Relaxed structures: BaFeO3

In BaFeO3, one Ba atom in 8 was replaced by K or Cs. All runs used one cell of 40 atoms, in which the atoms and the lattice relaxed.

K substituting for Ba in BaFeO3 (Pm-3m), 1 in 8, spin-polarized, relaxed in r2SCAN:
{"group": "Pm-3m", "cell": {"a": 7.837}, "sites": [["Ba", "1b", 0.5, 0.5, 0.5], ["Ba", "3c", 0, 0.5, 0.5], ["Ba", "3d", 0, 0, 0.5], ["Fe", "8g", 0.2474, 0.2474, 0.2474], ["K", "1a", 0, 0, 0], ["O", "12i", 0, 0.2507, 0.2507], ["O", "12j", 0.2495, 0.2495, 0.5]]}

K substituting for Ba in BaFeO3 (Pm-3m), 1 in 8, spin-polarized, relaxed in PBEsol:
{"group": "Pm-3m", "cell": {"a": 7.745}, "sites": [["Ba", "1b", 0.5, 0.5, 0.5], ["Ba", "3c", 0, 0.5, 0.5], ["Ba", "3d", 0, 0, 0.5], ["Fe", "8g", 0.2477, 0.2477, 0.2477], ["K", "1a", 0, 0, 0], ["O", "12i", 0, 0.2507, 0.2507], ["O", "12j", 0.2495, 0.2495, 0.5]]}

Cs substituting for Ba in BaFeO3 (Pm-3m), 1 in 8, spin-polarized, relaxed in r2SCAN:
{"group": "Pm-3m", "cell": {"a": 7.883}, "sites": [["Ba", "1b", 0.5, 0.5, 0.5], ["Ba", "3c", 0, 0.5, 0.5], ["Ba", "3d", 0, 0, 0.5], ["Cs", "1a", 0, 0, 0], ["Fe", "8g", 0.2497, 0.2497, 0.2497], ["O", "12i", 0, 0.256, 0.256], ["O", "12j", 0.2507, 0.2507, 0.5]]}

Cs substituting for Ba in BaFeO3 (Pm-3m), 1 in 8, spin-polarized, relaxed in PBEsol:
{"group": "Pm-3m", "cell": {"a": 7.786}, "sites": [["Ba", "1b", 0.5, 0.5, 0.5], ["Ba", "3c", 0, 0.5, 0.5], ["Ba", "3d", 0, 0, 0.5], ["Cs", "1a", 0, 0, 0], ["Fe", "8g", 0.2498, 0.2498, 0.2498], ["O", "12i", 0, 0.2556, 0.2556], ["O", "12j", 0.2507, 0.2507, 0.5]]}
